Relaxed structures from a DFT study of As on O's site in HfO2 (Pca21)

They can include metastable forms and reference structures, such as a clean host or a free molecule. Learned potentials proposed many of the starting structures, and made any amorphous part.

A periodic cell (AsHf32O63, charge +3), relaxed in r2SCAN:
96
Lattice="10.4923 0 0 5.2462 -10.0601 0 5.2462 0 -10.1175" pbc="T T T"
Hf 8.037 -1.166 -10.092
O 9.141 -4.672 -8.955
O 11.902 -9.981 -8.874
O 19.794 -9.776 -8.883
O 11.908 -5.189 -8.893
O 17.133 -5.237 -8.85
O 14.529 -4.841 -8.861
O 11.898 -0.247 -8.855
O 14.589 -9.885 -8.83
O 5.927 -2.784 -8.351
O 16.48 -7.874 -8.335
O 13.756 -7.236 -8.339
O 11.129 -2.983 -8.251
O 13.809 -2.118 -8.326
O 8.509 -2.073 -8.23
O 8.727 -7.227 -8.134
Hf 15.553 -6.198 -7.591
Hf 10.317 -5.569 -7.607
Hf 7.593 -3.78 -7.602
Hf 13.017 -3.81 -7.582
Hf 10.346 -1.231 -7.571
Hf 13.145 -8.975 -7.514
Hf 18.063 -8.965 -7.544
As 10.378 -8.01 -7.483
Hf 5.057 -1.14 -7.549
O 9.005 -9.951 -6.269
O 14.387 -9.915 -6.29
O 6.43 -5.218 -6.341
O 11.741 -5.114 -6.289
O 14.32 -4.866 -6.329
O 9.038 -4.715 -6.313
O 6.542 -0.304 -6.301
O 11.673 -0.169 -6.323
O 12.397 -7.911 -5.851
O 9.907 -7.141 -5.881
O 7.167 -7.872 -5.776
O 15.005 -7.251 -5.823
O 12.418 -2.82 -5.801
O 4.542 -2.204 -5.812
O 7.149 -2.894 -5.747
O 9.815 -2.162 -5.737
Hf 8.011 -6.173 -5.073
Hf 13.293 -6.216 -5.052
Hf 10.713 -9.011 -4.995
Hf 15.915 -8.886 -5.011
Hf 5.405 -3.864 -5.042
Hf 10.696 -3.798 -4.974
Hf 8.059 -1.231 -5.044
Hf 13.282 -1.211 -5.003
O 9.315 -9.904 -3.756
O 14.526 -9.89 -3.797
O 6.673 -5.253 -3.814
O 11.926 -5.226 -3.785
O 9.298 -4.869 -3.813
O 14.54 -4.877 -3.806
O 6.67 -0.212 -3.789
O 11.926 -0.183 -3.798
O 11.236 -7.892 -3.296
O 8.618 -7.236 -3.343
O 13.851 -7.228 -3.272
O 5.961 -7.922 -3.198
O 5.958 -2.892 -3.218
O 11.246 -2.861 -3.228
O 3.366 -2.205 -3.237
O 8.601 -2.212 -3.249
Hf 10.323 -1.199 -2.562
Hf 7.751 -8.892 -2.542
Hf 12.95 -8.884 -2.541
Hf 5.093 -6.217 -2.529
Hf 10.338 -6.217 -2.55
Hf 7.715 -3.889 -2.546
Hf 12.978 -3.874 -2.516
Hf 5.089 -1.202 -2.495
O 14.352 -9.883 -1.307
O 6.483 -5.225 -1.292
O 11.731 -5.238 -1.268
O 3.863 -4.868 -1.296
O 9.107 -4.846 -1.283
O 1.246 -0.258 -1.309
O 6.477 -0.183 -1.268
O 9.08 -9.873 -1.238
O 9.773 -7.226 -0.763
O 7.128 -7.89 -0.728
O 12.426 -7.885 -0.72
O 4.536 -7.201 -0.671
O 1.943 -2.878 -0.69
O 7.161 -2.845 -0.729
O 9.79 -2.164 -0.732
O 4.531 -2.149 -0.683
Hf 5.403 -8.979 -0.23
Hf 5.442 -3.83 -0.085
Hf 10.67 -8.9 -0.018
Hf 8.053 -6.214 -0.026
Hf 13.259 -6.166 -0.049
Hf 10.663 -3.856 -0.027
Hf 8.046 -1.18 -0.026

A periodic cell (AsHf32O63, charge +1), relaxed in r2SCAN:
96
Lattice="10.4923 0 0 5.2462 -10.0601 0 5.2462 0 -10.1175" pbc="T T T"
Hf 13.27 -6.228 -10.108
Hf 18.488 -6.19 -10.115
O 14.64 -9.95 -8.853
O 17.068 -5.207 -8.876
O 9.18 -4.691 -8.889
O 6.719 -0.291 -8.939
O 12.056 -0.112 -8.882
O 11.835 -5.229 -8.837
O 14.467 -4.843 -8.846
O 9.506 -9.466 -8.721
O 11.234 -2.847 -8.365
O 16.395 -7.889 -8.285
O 13.728 -7.275 -8.307
O 5.909 -2.862 -8.295
O 13.849 -2.063 -8.337
O 8.419 -7.002 -8.213
O 8.576 -2.141 -8.236
As 10.783 -8.21 -7.957
Hf 13.128 -9.097 -7.591
Hf 15.528 -6.197 -7.575
Hf 7.607 -3.808 -7.596
Hf 12.961 -3.82 -7.595
Hf 5.135 -1.157 -7.557
Hf 18.15 -8.797 -7.539
Hf 10.166 -5.848 -7.517
Hf 10.387 -1.226 -7.541
O 11.72 -0.148 -6.351
O 9.082 -9.88 -6.322
O 14.407 -9.915 -6.269
O 6.417 -5.22 -6.338
O 11.684 -5.144 -6.319
O 14.289 -4.85 -6.328
O 9.016 -4.725 -6.276
O 6.588 -0.344 -6.299
O 12.485 -7.932 -5.78
O 15.048 -7.201 -5.767
O 12.402 -2.81 -5.827
O 4.551 -2.182 -5.807
O 7.164 -7.885 -5.713
O 7.16 -2.904 -5.732
O 9.82 -2.169 -5.736
O 9.79 -7.037 -5.571
Hf 10.704 -8.838 -5.14
Hf 13.279 -6.224 -5.056
Hf 13.304 -1.159 -5.075
Hf 15.908 -8.896 -5.026
Hf 8.023 -6.189 -5.016
Hf 5.401 -3.864 -5.049
Hf 10.678 -3.838 -4.992
Hf 8.046 -1.219 -5.022
O 14.524 -9.889 -3.765
O 9.301 -9.848 -3.826
O 6.627 -5.239 -3.785
O 11.916 -5.215 -3.795
O 9.269 -4.818 -3.763
O 14.519 -4.85 -3.797
O 6.655 -0.178 -3.805
O 11.91 -0.2 -3.847
O 11.211 -7.888 -3.26
O 13.826 -7.218 -3.264
O 3.341 -2.172 -3.269
O 5.934 -7.948 -3.176
O 8.539 -7.169 -3.185
O 5.96 -2.867 -3.249
O 11.226 -2.867 -3.23
O 8.576 -2.197 -3.213
Hf 7.759 -8.923 -2.584
Hf 5.089 -1.16 -2.569
Hf 12.933 -8.893 -2.541
Hf 5.06 -6.219 -2.539
Hf 10.314 -6.222 -2.533
Hf 7.694 -3.901 -2.54
Hf 12.97 -3.868 -2.524
Hf 10.322 -1.208 -2.548
O 1.288 -0.273 -1.369
O 9.11 -9.873 -1.272
O 6.46 -5.249 -1.266
O 11.701 -5.229 -1.282
O 3.842 -4.869 -1.274
O 6.464 -0.212 -1.278
O 14.327 -9.905 -1.236
O 9.074 -4.848 -1.247
O 7.189 -7.913 -0.758
O 4.564 -2.203 -0.761
O 12.409 -7.885 -0.725
O 4.512 -7.216 -0.742
O 9.793 -7.2 -0.693
O 1.933 -2.905 -0.691
O 7.164 -2.892 -0.736
O 9.802 -2.163 -0.708
Hf 5.482 -8.923 -0.29
Hf 8.001 -1.248 -0.053
Hf 10.698 -8.892 -0.005
Hf 5.41 -3.881 -0.046
Hf 10.644 -3.885 -0.015
Hf 2.845 -1.229 -0.028

A periodic cell (AsHf32O63, charge +1), relaxed in r2SCAN:
96
Lattice="10.4923 0 0 5.2462 -10.0601 0 5.2462 0 -10.1175" pbc="T T T"
Hf 13.275 -6.248 -10.1
O 19.729 -9.927 -8.961
O 9.191 -4.743 -8.895
O 11.888 -0.257 -8.866
O 6.687 -0.164 -8.906
O 14.574 -9.901 -8.845
O 17.163 -5.274 -8.835
O 11.937 -5.163 -8.829
O 14.549 -4.889 -8.833
O 16.492 -7.897 -8.312
O 13.724 -7.275 -8.287
O 5.929 -2.852 -8.323
O 13.825 -2.171 -8.331
O 8.769 -7.286 -8.191
O 11.158 -2.953 -8.235
O 8.557 -2.129 -8.248
As 10.622 -7.947 -8.065
Hf 18.137 -8.973 -7.578
Hf 15.572 -6.221 -7.567
Hf 7.617 -3.813 -7.594
Hf 13.026 -3.819 -7.552
Hf 10.354 -1.229 -7.572
Hf 5.093 -1.131 -7.617
Hf 13.083 -9.047 -7.52
Hf 10.329 -5.652 -7.465
O 9.092 -9.892 -6.347
O 14.399 -9.914 -6.314
O 6.44 -5.222 -6.327
O 14.34 -4.866 -6.31
O 6.545 -0.288 -6.327
O 11.727 -0.185 -6.344
O 11.767 -5.112 -6.225
O 9.017 -4.697 -6.248
O 7.199 -7.897 -5.78
O 15.061 -7.223 -5.778
O 7.153 -2.875 -5.758
O 12.43 -2.812 -5.761
O 4.552 -2.188 -5.824
O 12.508 -7.953 -5.728
O 9.83 -2.144 -5.71
O 9.838 -7.016 -5.587
Hf 10.692 -8.818 -5.147
Hf 15.944 -8.896 -5.04
Hf 8.053 -6.208 -5.025
Hf 13.308 -6.217 -5.027
Hf 5.424 -3.853 -5.045
Hf 8.038 -1.209 -5.035
Hf 13.335 -1.171 -5.05
Hf 10.696 -3.787 -4.931
O 14.53 -9.878 -3.824
O 9.315 -9.847 -3.825
O 6.669 -5.227 -3.78
O 14.551 -4.854 -3.787
O 6.658 -0.188 -3.812
O 11.923 -0.2 -3.831
O 11.943 -5.216 -3.748
O 9.301 -4.825 -3.742
O 11.212 -7.887 -3.256
O 13.847 -7.209 -3.256
O 3.365 -2.176 -3.25
O 5.965 -7.931 -3.23
O 8.558 -7.186 -3.194
O 5.973 -2.863 -3.235
O 11.248 -2.867 -3.186
O 8.591 -2.205 -3.246
Hf 7.752 -8.916 -2.558
Hf 12.933 -8.885 -2.571
Hf 5.104 -1.156 -2.557
Hf 10.319 -1.192 -2.574
Hf 5.098 -6.224 -2.535
Hf 10.327 -6.221 -2.523
Hf 7.715 -3.892 -2.513
Hf 12.993 -3.865 -2.501
O 14.328 -9.926 -1.352
O 9.111 -9.881 -1.27
O 3.865 -4.874 -1.27
O 1.281 -0.301 -1.344
O 6.48 -0.198 -1.282
O 6.466 -5.256 -1.247
O 11.731 -5.253 -1.246
O 9.085 -4.865 -1.231
O 4.498 -7.247 -0.785
O 7.144 -7.931 -0.742
O 12.425 -7.908 -0.708
O 9.784 -7.224 -0.693
O 1.958 -2.916 -0.667
O 7.166 -2.889 -0.709
O 4.563 -2.179 -0.719
O 9.802 -2.196 -0.742
Hf 5.398 -8.989 -0.254
Hf 10.679 -8.912 -0.014
Hf 13.29 -6.197 -0.036
Hf 5.442 -3.853 -0.029
Hf 10.66 -3.885 -0.004
Hf 2.818 -1.199 -0.008
Hf 8.046 -1.197 -0.038

A periodic cell (AsHf32O63, charge -1), relaxed in r2SCAN:
96
Lattice="10.4923 0 0 5.2462 -10.0601 0 5.2462 0 -10.1175" pbc="T T T"
Hf 18.512 -6.204 -10.099
Hf 15.881 -3.799 -10.095
Hf 8.009 -1.136 -10.091
O 6.365 -0.55 -9.15
O 19.567 -9.818 -8.95
O 17.11 -5.19 -8.858
O 14.491 -4.754 -8.86
O 9.204 -4.732 -8.863
O 11.798 -0.198 -8.878
O 14.46 -9.811 -8.791
O 11.868 -5.187 -8.832
O 13.899 -7.068 -8.388
O 16.419 -7.873 -8.315
O 11.188 -2.872 -8.282
O 8.555 -2.131 -8.282
O 13.804 -2.123 -8.306
O 8.471 -7.07 -8.236
O 5.892 -2.904 -8.199
As 11.139 -8.208 -7.926
Hf 18.172 -8.865 -7.631
Hf 15.602 -6.099 -7.644
Hf 7.637 -3.797 -7.574
Hf 12.965 -3.819 -7.585
Hf 10.324 -1.187 -7.593
Hf 5.103 -1.025 -7.628
Hf 10.224 -5.963 -7.511
Hf 13.462 -8.592 -7.223
O 11.763 -0.197 -6.373
O 9.07 -9.867 -6.341
O 6.432 -5.238 -6.295
O 11.711 -5.194 -6.271
O 14.34 -4.859 -6.316
O 9.03 -4.776 -6.274
O 6.615 -0.349 -6.294
O 14.498 -9.987 -6.217
O 14.905 -7.365 -5.995
O 7.153 -7.877 -5.764
O 12.427 -2.862 -5.761
O 4.554 -2.153 -5.759
O 9.8 -2.213 -5.77
O 7.186 -2.926 -5.7
O 9.786 -7.066 -5.572
O 12.547 -7.947 -5.425
Hf 10.692 -8.863 -5.173
Hf 13.318 -1.172 -5.088
Hf 15.98 -8.933 -5.05
Hf 8.024 -6.189 -5.01
Hf 13.279 -6.122 -4.967
Hf 5.416 -3.821 -5.045
Hf 10.661 -3.838 -5.006
Hf 8.025 -1.201 -5.041
O 11.904 -0.186 -3.866
O 9.279 -9.833 -3.828
O 14.51 -9.849 -3.789
O 6.64 -5.202 -3.759
O 9.272 -4.806 -3.757
O 14.536 -4.835 -3.784
O 6.626 -0.188 -3.793
O 11.912 -5.193 -3.745
O 5.934 -7.876 -3.287
O 11.148 -7.887 -3.189
O 13.831 -7.153 -3.197
O 8.516 -7.144 -3.176
O 5.928 -2.841 -3.225
O 11.195 -2.845 -3.23
O 8.548 -2.175 -3.23
O 3.315 -2.147 -3.234
Hf 7.708 -8.887 -2.567
Hf 12.894 -8.859 -2.575
Hf 10.28 -1.171 -2.557
Hf 5.071 -6.207 -2.488
Hf 10.294 -6.199 -2.505
Hf 7.676 -3.849 -2.507
Hf 12.936 -3.817 -2.472
Hf 5.061 -1.135 -2.545
O 1.23 -0.184 -1.423
O 14.281 -9.892 -1.323
O 9.071 -9.836 -1.258
O 3.817 -4.838 -1.256
O 6.434 -0.166 -1.277
O 6.421 -5.202 -1.241
O 11.664 -5.186 -1.242
O 9.036 -4.83 -1.246
O 7.105 -7.876 -0.784
O 12.377 -7.878 -0.706
O 4.497 -7.209 -0.712
O 9.751 -7.178 -0.708
O 7.135 -2.859 -0.702
O 1.911 -2.848 -0.69
O 4.532 -2.152 -0.719
O 9.751 -2.155 -0.748
Hf 5.379 -8.989 -0.155
Hf 10.628 -8.872 -0.007
Hf 7.984 -6.197 -0.019
Hf 5.393 -3.827 0.001
Hf 7.99 -1.146 -0.01

A periodic cell (AsHf32O63, atomic moments summing to 0.6 μB), relaxed in r2SCAN:
96
Lattice="10.4923 0 0 5.2462 -10.0601 0 5.2462 0 -10.1175" pbc="T T T"
Hf 18.507 -6.207 -10.103
Hf 15.876 -3.822 -10.109
Hf 8.003 -1.138 -10.072
O 6.368 -0.503 -9.111
O 19.645 -9.794 -8.913
O 17.1 -5.205 -8.856
O 14.475 -4.766 -8.86
O 9.182 -4.709 -8.86
O 11.83 -0.189 -8.875
O 14.481 -9.822 -8.777
O 11.846 -5.204 -8.829
O 13.85 -7.087 -8.371
O 16.416 -7.87 -8.312
O 11.187 -2.879 -8.287
O 8.544 -2.123 -8.262
O 13.798 -2.121 -8.296
O 8.495 -7.075 -8.231
O 5.874 -2.918 -8.218
As 11.23 -8.058 -8.084
Hf 18.171 -8.858 -7.624
Hf 15.586 -6.108 -7.641
Hf 7.62 -3.797 -7.579
Hf 12.952 -3.83 -7.578
Hf 10.336 -1.196 -7.586
Hf 5.092 -1.097 -7.635
Hf 10.176 -5.903 -7.494
Hf 13.462 -8.627 -7.176
O 9.134 -9.823 -6.359
O 11.787 -0.199 -6.372
O 6.416 -5.234 -6.293
O 11.693 -5.177 -6.267
O 14.33 -4.861 -6.311
O 8.997 -4.761 -6.255
O 6.606 -0.224 -6.35
O 14.516 -10.005 -6.201
O 14.894 -7.387 -5.999
O 7.15 -7.879 -5.765
O 12.434 -2.853 -5.755
O 9.8 -2.216 -5.765
O 4.563 -2.141 -5.769
O 7.154 -2.883 -5.731
O 9.781 -7.094 -5.626
O 12.517 -7.926 -5.436
Hf 10.684 -8.858 -5.112
Hf 13.332 -1.16 -5.096
Hf 15.989 -8.94 -5.038
Hf 8.018 -6.196 -5.005
Hf 13.275 -6.117 -4.959
Hf 5.409 -3.826 -5.039
Hf 10.665 -3.825 -4.984
Hf 8.019 -1.199 -5.045
O 11.91 -0.193 -3.866
O 14.508 -9.851 -3.78
O 9.282 -9.841 -3.818
O 6.645 -5.199 -3.765
O 9.279 -4.822 -3.756
O 14.539 -4.838 -3.779
O 6.628 -0.196 -3.802
O 11.916 -5.195 -3.738
O 5.939 -7.883 -3.281
O 8.553 -2.185 -3.255
O 11.143 -7.897 -3.187
O 8.528 -7.158 -3.19
O 13.829 -7.163 -3.208
O 11.198 -2.855 -3.211
O 5.932 -2.846 -3.224
O 3.319 -2.152 -3.247
Hf 7.716 -8.895 -2.563
Hf 12.897 -8.866 -2.568
Hf 10.276 -1.187 -2.56
Hf 5.068 -6.212 -2.489
Hf 10.298 -6.2 -2.498
Hf 7.679 -3.853 -2.511
Hf 12.948 -3.814 -2.463
Hf 5.06 -1.149 -2.53
O 1.235 -0.209 -1.426
O 14.268 -9.91 -1.32
O 6.431 -0.172 -1.275
O 9.066 -9.843 -1.245
O 6.429 -5.202 -1.245
O 11.673 -5.195 -1.242
O 3.824 -4.845 -1.25
O 9.045 -4.829 -1.25
O 7.103 -7.879 -0.792
O 12.376 -7.882 -0.706
O 4.485 -7.224 -0.736
O 9.749 -7.179 -0.699
O 1.91 -2.853 -0.673
O 7.137 -2.851 -0.704
O 4.522 -2.157 -0.715
O 9.752 -2.16 -0.742
Hf 5.372 -9.01 -0.215
Hf 10.628 -8.877 -0.002
Hf 7.989 -6.195 -0.026
Hf 5.393 -3.83 -0.006
Hf 7.993 -1.153 0.001

A periodic cell (AsHf64O127, charge -1), relaxed in r2SCAN:
192
Lattice="0 10.0601 10.1175 0 10.0601 -10.1175 -10.4923 10.0601 0" pbc="T T T"
O -9.348 19.558 -9.146
O -1.39 10.29 -8.961
O -3.868 14.907 -8.866
O -6.469 15.29 -8.862
O -7.159 17.947 -8.304
O -2.002 13.036 -8.242
Hf -0.124 9.006 -7.628
Hf -2.801 11.248 -7.624
Hf -5.427 13.923 -7.595
Hf -8.062 16.263 -7.571
O -1.425 10.232 -6.355
O -4.042 14.903 -6.33
O -6.661 15.242 -6.339
O -9.116 19.752 -6.292
O -0.693 7.897 -5.756
O -3.307 12.227 -5.761
O -5.946 12.909 -5.785
O -3.345 17.278 -5.793
O -5.959 17.868 -5.805
O -8.526 17.161 -5.697
O -0.687 13.05 -5.58
O -8.424 22.23 -5.437
Hf -10.278 21.307 -5.175
Hf -2.424 8.902 -5.072
Hf -5.06 11.237 -5.069
Hf -7.706 13.918 -5.067
Hf -5.075 16.24 -5.052
Hf -10.323 16.276 -5.069
Hf -2.456 13.907 -5.017
Hf -7.705 18.89 -5.029
O -1.204 5.217 -3.796
O -3.831 9.871 -3.806
O -6.447 10.247 -3.799
O -1.203 10.288 -3.845
O -9.086 14.886 -3.788
O -3.838 14.914 -3.782
O -6.465 15.281 -3.801
O -1.204 15.304 -3.764
O -9.096 19.927 -3.794
O -3.818 19.936 -3.801
O -6.452 20.319 -3.752
O -9.064 24.991 -3.76
O -4.549 12.235 -3.257
O -7.164 12.921 -3.271
O -1.926 17.933 -3.295
O -1.917 7.909 -3.242
O -1.968 12.963 -3.168
O -9.8 17.265 -3.237
O -4.55 17.271 -3.246
O -7.172 17.944 -3.197
O -9.814 22.289 -3.188
O -7.133 23.026 -3.196
Hf -0.17 8.927 -2.568
Hf -8.034 11.223 -2.575
Hf -8.064 21.312 -2.564
Hf -0.175 3.84 -2.53
Hf -2.776 6.218 -2.521
Hf -5.417 8.89 -2.523
Hf -2.799 11.236 -2.543
Hf -5.432 13.914 -2.533
Hf -0.184 13.912 -2.512
Hf -8.066 16.255 -2.535
Hf -2.797 16.265 -2.521
Hf -5.434 18.945 -2.51
O -1.411 5.214 -1.266
O -4.037 9.879 -1.272
O -1.415 10.259 -1.294
O -9.307 14.91 -1.263
O -4.06 14.898 -1.262
O -6.686 15.275 -1.276
O -9.284 19.939 -1.281
O -4.052 19.951 -1.281
O -6.678 20.327 -1.257
O -6.655 10.266 -1.247
O -1.438 15.282 -1.248
O -9.306 24.984 -1.247
O -0.752 2.818 -0.758
O -8.613 12.242 -0.797
O -0.727 17.933 -0.774
O -3.323 7.211 -0.717
O -5.946 7.877 -0.74
O -0.707 7.913 -0.716
O -3.347 12.226 -0.712
O -5.975 12.919 -0.744
O -0.713 12.93 -0.694
O -8.579 17.266 -0.713
O -3.351 17.262 -0.733
O -5.958 17.97 -0.7
O -8.571 22.3 -0.714
O -3.344 22.297 -0.725
O -5.941 23 -0.699
O -8.569 27.317 -0.697
Hf -10.338 11.121 -0.165
Hf -2.451 3.85 0.015
Hf -5.083 6.197 -0.008
Hf -7.708 8.897 0.029
Hf -2.454 8.901 -0.012
Hf -5.088 11.243 -0.004
Hf -7.738 13.91 -0.031
Hf -2.455 13.915 -0.006
Hf -10.323 16.293 -0.013
Hf -5.082 16.284 -0.014
Hf -7.715 18.966 -0.01
Hf -2.476 18.953 -0.009
Hf -10.316 21.303 -0.019
Hf -5.101 21.292 0
Hf -7.709 23.985 0.005
Hf -10.331 26.36 0.044
O -1.269 5.318 1.248
O -1.226 10.27 1.233
O -9.102 19.935 1.238
O -3.905 19.91 1.245
O -3.854 9.878 1.253
O -6.479 10.283 1.345
O -9.099 14.934 1.274
O -3.827 14.929 1.258
O -1.22 15.275 1.262
O -6.463 15.363 1.251
O -6.491 20.326 1.259
O -9.082 24.946 1.268
O -7.056 13.036 1.713
O -4.545 7.2 1.788
O -1.942 7.927 1.828
O -4.538 12.257 1.795
O -1.929 12.929 1.814
O -9.797 17.268 1.826
O -4.534 17.268 1.814
O -7.183 17.978 1.823
O -1.891 17.958 1.772
O -9.797 22.288 1.807
O -4.557 22.281 1.809
O -7.171 22.984 1.805
O -9.821 27.25 1.916
As -9.829 11.906 2.191
Hf -2.837 6.227 2.518
Hf -5.41 8.849 2.542
Hf -0.179 8.909 2.506
Hf -2.8 11.242 2.511
Hf -0.172 13.923 2.523
Hf -5.365 14.014 2.473
Hf -8.03 16.285 2.532
Hf -2.761 16.309 2.522
Hf -5.421 18.963 2.515
Hf -8.047 21.296 2.516
Hf -0.256 4.088 2.608
Hf -7.489 11.519 2.897
O -9.275 19.932 3.746
O -1.453 5.306 3.841
O -3.977 9.856 3.782
O -1.397 10.27 3.761
O -9.272 14.939 3.839
O -4.029 14.902 3.808
O -6.634 15.254 3.795
O -1.415 15.287 3.787
O -4.031 19.944 3.771
O -6.654 20.314 3.784
O -9.291 24.931 3.796
O -6.48 10.121 3.929
O -6.058 12.75 4.125
O -0.683 7.919 4.344
O -3.347 12.245 4.336
O -0.714 12.923 4.33
O -8.56 17.268 4.349
O -3.313 17.271 4.33
O -5.936 17.947 4.331
O -8.57 22.288 4.323
Hf -2.436 8.889 5.028
Hf -7.684 18.954 5.041
Hf -10.313 21.292 5.026
Hf -5.005 11.186 5.094
Hf -2.438 13.931 5.054
Hf -10.323 16.303 5.104
Hf -5.045 16.288 5.064
Hf -7.692 13.99 5.152
O -9.073 19.94 6.24
O -1.213 10.255 6.282
O -3.812 14.916 6.327
O -6.423 15.281 6.32
O -4.536 12.254 6.85
O -1.921 12.918 6.849
O -9.794 22.283 6.837
O -9.772 17.274 6.87
O -4.531 17.271 6.868
O -7.161 17.951 6.864
Hf -0.195 8.878 7.536
Hf -2.797 11.252 7.586
Hf -5.398 13.928 7.62
Hf -8.04 16.297 7.638
O -9.252 19.917 8.691
O -1.436 10.198 8.778
O -6.656 15.282 8.848
O -4.025 14.916 8.854

A periodic cell (AsHf64O127, charge +1), relaxed in r2SCAN:
192
Lattice="0 10.0601 10.1175 0 10.0601 -10.1175 -10.4923 10.0601 0" pbc="T T T"
O -1.177 10.302 -8.918
O -3.86 14.89 -8.857
O -6.462 15.297 -8.854
O -9.067 19.808 -8.919
O -1.852 13.01 -8.253
O -7.163 17.967 -8.251
Hf -0.16 8.897 -7.626
Hf -2.769 11.275 -7.597
Hf -5.421 13.931 -7.584
Hf -8.04 16.257 -7.576
O -1.356 10.289 -6.367
O -4.055 14.922 -6.312
O -6.668 15.259 -6.32
O -9.206 19.799 -6.313
O -6.553 20.218 -6.214
O -0.699 7.898 -5.802
O -3.306 12.243 -5.77
O -5.942 12.916 -5.778
O -3.392 17.332 -5.808
O -5.958 17.895 -5.758
O -0.703 13.05 -5.663
O -8.551 17.205 -5.722
O -8.451 22.18 -5.606
Hf -2.415 8.921 -5.074
Hf -5.057 11.245 -5.063
Hf -7.7 13.913 -5.057
Hf -10.324 16.273 -5.058
Hf -10.277 21.366 -5.103
Hf -2.466 13.917 -4.991
Hf -5.077 16.245 -5.023
Hf -7.686 18.871 -4.971
O -1.2 5.222 -3.792
O -3.823 9.876 -3.803
O -6.439 10.247 -3.805
O -1.198 10.283 -3.83
O -9.083 14.891 -3.791
O -3.842 14.912 -3.756
O -6.461 15.273 -3.774
O -9.086 19.929 -3.794
O -3.819 19.946 -3.784
O -9.055 24.972 -3.774
O -1.198 15.29 -3.745
O -6.442 20.3 -3.749
O -1.905 7.907 -3.265
O -7.159 12.913 -3.261
O -1.916 17.923 -3.276
O -4.55 12.24 -3.241
O -1.947 12.943 -3.187
O -9.786 17.271 -3.242
O -4.536 17.271 -3.231
O -7.156 17.932 -3.196
O -9.796 22.296 -3.231
O -7.141 22.992 -3.219
Hf -0.176 3.838 -2.552
Hf -0.168 8.925 -2.553
Hf -8.021 11.212 -2.585
Hf -2.765 6.221 -2.524
Hf -5.402 8.892 -2.53
Hf -2.796 11.234 -2.528
Hf -5.441 13.906 -2.494
Hf -0.17 13.916 -2.509
Hf -8.057 16.248 -2.525
Hf -2.802 16.264 -2.498
Hf -5.405 18.946 -2.49
Hf -8.041 21.294 -2.539
O -1.391 5.207 -1.263
O -4.028 9.869 -1.267
O -6.647 10.249 -1.264
O -1.412 10.268 -1.285
O -9.3 14.891 -1.259
O -9.278 19.941 -1.275
O -4.04 19.946 -1.255
O -9.279 24.959 -1.259
O -4.065 14.9 -1.233
O -6.69 15.284 -1.244
O -1.423 15.283 -1.238
O -6.662 20.315 -1.248
O -8.624 12.217 -0.856
O -0.771 2.79 -0.828
O -3.313 7.201 -0.71
O -5.932 7.864 -0.736
O -0.712 7.929 -0.717
O -3.357 12.239 -0.702
O -6.024 12.907 -0.685
O -0.711 12.929 -0.693
O -8.587 17.277 -0.725
O -3.347 17.258 -0.698
O -5.946 17.94 -0.694
O -0.7 17.945 -0.724
O -8.567 22.299 -0.722
O -3.325 22.297 -0.707
O -5.934 22.988 -0.708
O -8.545 27.28 -0.686
Hf -10.339 11.132 -0.256
Hf -2.44 3.86 -0.001
Hf -5.067 6.17 -0.027
Hf -7.662 8.835 -0.026
Hf -2.453 8.909 0
Hf -5.079 11.236 -0.007
Hf -7.798 13.908 -0.044
Hf -2.455 13.922 0.014
Hf -5.101 16.241 0.038
Hf -10.315 16.326 -0.02
Hf -2.463 18.939 -0.003
Hf -7.69 18.958 -0.001
Hf -10.31 21.303 -0.006
Hf -5.074 21.304 0.016
Hf -7.695 23.974 0.009
Hf -10.316 26.319 0.01
O -1.327 5.406 1.24
O -1.208 10.278 1.244
O -3.829 9.901 1.268
O -6.405 10.186 1.287
O -3.813 14.921 1.294
O -9.105 15.039 1.262
O -6.468 15.109 1.285
O -1.206 15.289 1.274
O -9.07 19.94 1.25
O -3.81 19.944 1.267
O -6.44 20.3 1.271
O -9.076 24.951 1.268
O -7.748 12.716 1.744
O -4.566 7.201 1.766
O -4.664 12.254 1.815
O -1.952 12.933 1.822
O -9.824 17.291 1.849
O -4.551 17.251 1.827
O -7.146 17.925 1.795
O -1.912 17.981 1.802
O -9.787 22.296 1.811
O -4.508 22.307 1.818
O -7.147 22.974 1.802
O -9.796 27.294 1.844
O -1.965 7.964 1.861
As -9.714 12.366 1.903
Hf -2.887 6.278 2.525
Hf -0.184 8.925 2.53
Hf -2.81 11.249 2.53
Hf -0.171 13.921 2.53
Hf -2.77 16.299 2.541
Hf -5.393 18.962 2.536
Hf -8.037 21.297 2.527
Hf -0.335 4.326 2.648
Hf -5.361 8.839 2.579
Hf -7.902 10.851 2.618
Hf -5.336 13.974 2.616
Hf -8.037 16.302 2.569
O -4.016 9.898 3.804
O -1.423 10.286 3.773
O -4.027 14.942 3.807
O -9.303 14.989 3.847
O -6.663 15.272 3.801
O -1.415 15.292 3.795
O -9.277 19.951 3.764
O -4 19.958 3.778
O -6.641 20.316 3.785
O -9.294 24.956 3.793
O -1.522 5.384 3.905
O -3.355 12.273 4.316
O -5.957 12.902 4.303
O -0.705 12.928 4.333
O -3.318 17.291 4.344
O -5.937 17.959 4.333
O -8.566 22.295 4.33
O -0.688 7.948 4.384
O -8.568 17.296 4.362
Hf -2.453 8.912 5.047
Hf -10.32 21.297 5.037
Hf -5.058 11.235 5.092
Hf -7.692 13.89 5.097
Hf -2.435 13.929 5.059
Hf -5.062 16.302 5.09
Hf -7.68 18.965 5.051
Hf -10.318 16.34 5.158
O -1.213 10.254 6.297
O -3.812 14.92 6.323
O -6.433 15.276 6.327
O -9.081 19.923 6.271
O -1.919 12.916 6.825
O -9.791 22.27 6.837
O -4.529 12.244 6.87
O -9.758 17.258 6.915
O -4.525 17.265 6.884
O -7.149 17.948 6.867
Hf -0.194 8.863 7.539
Hf -2.797 11.257 7.584
Hf -5.401 13.922 7.596
Hf -8.008 16.253 7.604
O -1.441 10.184 8.783
O -4.005 14.894 8.845
O -9.236 19.842 8.756
O -6.637 15.269 8.851
